MgSiS3 (C2/c)

MgSiS3 was built from MgSiO3 (C2/c) by replacing O by S.

How was it computed?
The geometry is from r2SCAN (VASP, 520 eV cutoff) under symmetry constraints. Single-point runs followed with the hybrid HSE06 (VASP). Values from PBEsol (VASP) and the machine-learned potential SevenNet-l3i5 follow a separate relaxation.

Computing times, on virtual CPUs of a shared AMD EPYC server
Method | k-points | One run
r2SCAN (VASP) | 3×3×4 | not given
r2SCAN (GPAW) | 3×3×4 | 21 min on 8 CPUs
PBEsol (VASP) | 3×3×4 | not given
r2SCAN+rVV10 (VASP) | 3×3×4 | not given
TASK (VASP) | 3×3×4 | not given
B3PW91 (VASP) | 2×2×2 | not given
HSE06 (VASP) | 3×3×3 | not given
HSE06+BSE (VASP) | 3×3×4 | not given
SevenNet-l3i5 | n/a | under 1 s on 1 CPU
One run is the wall time to compute the 20-atom cell from scratch, at fixed geometry with those k-points, plus any analysis of its bands, orbitals and charges, which differs between methods. Semilocal runs correct the energies, forces and stresses of HSE06 (VASP) for a coarse k-mesh, and a single run's time leaves them out. The time of a method with +BSE in its name includes its semilocal bands and screening, but not the run whose gap it borrows.

The formation energy's elemental references include the S8 molecule. The HSE06 k-mesh is coarse, which can put its gap about 0.05 eV off.

Where are the atoms?
{"space_group": "C2/c (No. 15)", "abc_angstrom": [11.866, 11.115, 6.204], "angles": [90, 103.16, 90], "sites": [["S", "8f", 0.3699, 0.2421, 0.3753], ["S", "8f", 0.1151, 0.087, 0.146], ["S", "8f", 0.138, 0.4302, 0.0878], ["Mg", "4e", 0, 0.102, 0.75], ["Mg", "4e", 0, 0.2742, 0.25], ["Si", "8f", 0.2982, 0.0873, 0.2139]]}

Mg has 6 S at 2.49 to 2.73 Å; Si has 4 S at 2.07 to 2.18 Å.

What does the calculation predict?
Band gap (eV): r2SCAN gives 2.57, HSE06 gives 3.13, PBEsol gives 2.01
Formation energy (eV/atom): r2SCAN gives −1.080, PBEsol gives −0.944, SevenNet-l3i5 gives −0.899
Volume per atom (Å³): r2SCAN gives 19.92, PBEsol gives 19.67, SevenNet-l3i5 gives 20.38
Bulk modulus (GPa): SevenNet-l3i5 gives 48
Harmonic-mean electron mass (m_e): r2SCAN gives 0.427, PBEsol gives 0.430
Harmonic-mean hole mass (m_e): r2SCAN gives 1.13, PBEsol gives 1.07

In r2SCAN the gap is direct; the valence edge is mainly S p. Excitons were added by the Bethe-Salpeter equation (HSE06+BSE, in VASP), on r2SCAN bands moved rigidly to the gap of HSE06. The equation's k-mesh and limited bands can put its refractive index 5% off, or 10% near the absorption edge. HSE06's gap is often 1 to 3 eV too narrow in a wide-gap crystal, and about 1 eV in a thin film, which puts the excitons too low by as much, and an index up to 15% too high. In HSE06+BSE, the mean refractive index at 589 nm is 2.49.

What is known of its stability?
At 0 K, SevenNet-l3i5 finds no imaginary vibration in a supercell of 40 atoms.